Relaxed structures: Cu2GeTe3

In Cu2GeTe3, every Cu atom was replaced by Li or Au. Each began in the structure of Cu2GeTe3, and the atoms and the lattice relaxed within its symmetry.

Cu2GeTe3 (Imm2), relaxed in r2SCAN (VASP):
{"group": "Imm2", "cell": {"a": 4.289, "b": 12.652, "c": 5.932}, "sites": [["Cu", "4d", 0, 0.3323, 0.9988], ["Ge", "2a", 0, 0, 0.9753], ["Te", "2b", 0, 0.5, 0.7552], ["Te", "4d", 0, 0.1726, 0.7326]]}

Cu2GeTe3 (Imm2), relaxed in LDA (SIESTA):
{"group": "Imm2", "cell": {"a": 4.283, "b": 12.569, "c": 5.851}, "sites": [["Cu", "4d", 0, 0.3323, 0.0002], ["Ge", "2a", 0, 0, 0.9761], ["Te", "2b", 0, 0.5, 0.7585], ["Te", "4d", 0, 0.1744, 0.7291]]}

Li2GeTe3 (Imm2), relaxed in LDA (SIESTA):
{"group": "Imm2", "cell": {"a": 4.271, "b": 12.908, "c": 6.255}, "sites": [["Ge", "2a", 0, 0, 0.9657], ["Li", "4d", 0, 0.3347, 0.0005], ["Te", "2b", 0, 0.5, 0.7312], ["Te", "4d", 0, 0.1675, 0.7477]]}

Au2GeTe3 (Imm2), relaxed in PBEsol (VASP):
{"group": "Imm2", "cell": {"a": 4.481, "b": 13.064, "c": 6.116}, "sites": [["Au", "4d", 0, 0.3356, 0.9988], ["Ge", "2a", 0, 0, 0.0225], ["Te", "2b", 0, 0.5, 0.2665], ["Te", "4d", 0, 0.1685, 0.2601]]}

Au2GeTe3 (Imm2), relaxed in LDA (SIESTA):
{"group": "Imm2", "cell": {"a": 4.524, "b": 13.104, "c": 6.094}, "sites": [["Au", "4d", 0, 0.3357, 0.9981], ["Ge", "2a", 0, 0, 0.021], ["Te", "2b", 0, 0.5, 0.2688], ["Te", "4d", 0, 0.1681, 0.2605]]}
